Relaxed structures: Mg2Co2Ge

In Mg2Co2Ge, one Ge atom in 6 was replaced by Si, Zn or As. All runs used one cell of 30 atoms, in which the atoms and the lattice relaxed.

Mg2Co2Ge (C2/m), spin-polarized, relaxed in PBEsol:
{"group": "C2/m", "cell": {"a": 8.319, "b": 8.317, "c": 4.194, "beta": 90.01}, "sites": [["Co", "4h", 0, 0.3637, 0.5], ["Co", "4i", 0.1362, 0, 0.5], ["Ge", "4f", 0.25, 0.25, 0.5], ["Mg", "4g", 0, 0.1691, 0], ["Mg", "4i", 0.169, 0.5, 0]]}

Mg2Co2Ge (started in C2/m), spin-polarized, relaxed in r2SCAN (doubtful):
{"group": "Cmmm", "cell": {"a": 8.352, "b": 8.355, "c": 4.215}, "sites": [["Co", "4h", 0.1349, 0, 0.5], ["Co", "4j", 0, 0.3651, 0.5], ["Ge", "4f", 0.25, 0.25, 0.5], ["Mg", "4g", 0.1691, 0.5, 0], ["Mg", "4i", 0, 0.1691, 0]]}

Si substituting for Ge in Mg2Co2Ge (C2/m), 1 in 6, spin-polarized, relaxed in PBEsol:
{"group": "P-1", "cell": {"a": 7.207, "b": 7.207, "c": 9.292, "alpha": 75.52, "beta": 75.52, "gamma": 70.18}, "sites": [["Co", "2i", 0.1219, 0.6224, 0.7441], ["Co", "2i", 0.1368, 0.3636, 0.5008], ["Co", "2i", 0.199, 0.9675, 0.1669], ["Co", "2i", 0.2199, 0.707, 0.927], ["Co", "2i", 0.4542, 0.9546, 0.4094], ["Co", "2i", 0.4705, 0.6911, 0.1615], ["Ge", "1a", 0, 0, 0], ["Ge", "2i", 0.165, 0.1656, 0.3346], ["Ge", "2i", 0.3348, 0.3333, 0.6686], ["Mg", "2i", 0.1109, 0.6086, 0.2205], ["Mg", "2i", 0.164, 0.0028, 0.6679], ["Mg", "2i", 0.1694, 0.3305, 0.0011], ["Mg", "2i", 0.2237, 0.7221, 0.4463], ["Mg", "2i", 0.4449, 0.9429, 0.8871], ["Mg", "2i", 0.4968, 0.3354, 0.3322], ["Si", "1e", 0.5, 0.5, 0]]}

Zn substituting for Ge in Mg2Co2Ge (C2/m), 1 in 6, spin-polarized, relaxed in PBEsol:
{"group": "P-1", "cell": {"a": 7.221, "b": 7.222, "c": 9.327, "alpha": 75.06, "beta": 75.06, "gamma": 70.53}, "sites": [["Co", "2i", 0.1193, 0.6185, 0.2409], ["Co", "2i", 0.1356, 0.3637, 0.0012], ["Co", "2i", 0.207, 0.9667, 0.6726], ["Co", "2i", 0.2172, 0.7007, 0.4186], ["Co", "2i", 0.4557, 0.9559, 0.9092], ["Co", "2i", 0.4716, 0.697, 0.6662], ["Ge", "1h", 0.5, 0.5, 0.5], ["Ge", "2i", 0.1674, 0.1679, 0.8344], ["Ge", "2i", 0.3347, 0.3326, 0.1664], ["Mg", "2i", 0.1115, 0.6161, 0.7167], ["Mg", "2i", 0.1609, 0.0004, 0.1709], ["Mg", "2i", 0.1661, 0.3264, 0.5019], ["Mg", "2i", 0.2232, 0.723, 0.9459], ["Mg", "2i", 0.4374, 0.9424, 0.3899], ["Mg", "2i", 0.4978, 0.3362, 0.8342], ["Zn", "1b", 0, 0, 0.5]]}

As substituting for Ge in Mg2Co2Ge (C2/m), 1 in 6, spin-polarized, relaxed in PBEsol:
{"group": "P-1", "cell": {"a": 7.223, "b": 7.223, "c": 9.316, "alpha": 75.36, "beta": 75.36, "gamma": 70.3}, "sites": [["As", "1e", 0.5, 0.5, 0], ["Co", "2i", 0.1216, 0.6214, 0.7427], ["Co", "2i", 0.1365, 0.3635, 0.5001], ["Co", "2i", 0.1972, 0.9693, 0.1668], ["Co", "2i", 0.2163, 0.7106, 0.9265], ["Co", "2i", 0.4542, 0.9549, 0.4092], ["Co", "2i", 0.4716, 0.6929, 0.1645], ["Ge", "1a", 0, 0, 0], ["Ge", "2i", 0.1664, 0.1669, 0.3333], ["Ge", "2i", 0.334, 0.3333, 0.6668], ["Mg", "2i", 0.1086, 0.61, 0.222], ["Mg", "2i", 0.1642, 0.002, 0.6673], ["Mg", "2i", 0.1669, 0.33, 0.0008], ["Mg", "2i", 0.2232, 0.7231, 0.4457], ["Mg", "2i", 0.4443, 0.9461, 0.8864], ["Mg", "2i", 0.4973, 0.3346, 0.3346]]}

As substituting for Ge in Mg2Co2Ge (C2/m), 1 in 6, spin-polarized, relaxed in r2SCAN (doubtful):
{"group": "P-1", "cell": {"a": 7.29, "b": 7.294, "c": 9.408, "alpha": 75.13, "beta": 75.17, "gamma": 70.39}, "sites": [["As", "1b", 0, 0, 0.5], ["Co", "2i", 0.118, 0.6188, 0.2398], ["Co", "2i", 0.1332, 0.366, 0.0007], ["Co", "2i", 0.1953, 0.9687, 0.6652], ["Co", "2i", 0.2085, 0.7127, 0.4222], ["Co", "2i", 0.4579, 0.9569, 0.9126], ["Co", "2i", 0.4657, 0.6997, 0.6659], ["Ge", "1h", 0.5, 0.5, 0.5], ["Ge", "2i", 0.1696, 0.164, 0.8324], ["Ge", "2i", 0.3357, 0.3307, 0.1682], ["Mg", "2i", 0.1124, 0.6106, 0.7195], ["Mg", "2i", 0.164, 0.9988, 0.167], ["Mg", "2i", 0.1699, 0.3335, 0.4995], ["Mg", "2i", 0.225, 0.7242, 0.9444], ["Mg", "2i", 0.4452, 0.9431, 0.3865], ["Mg", "2i", 0.4988, 0.6625, 0.169]]}
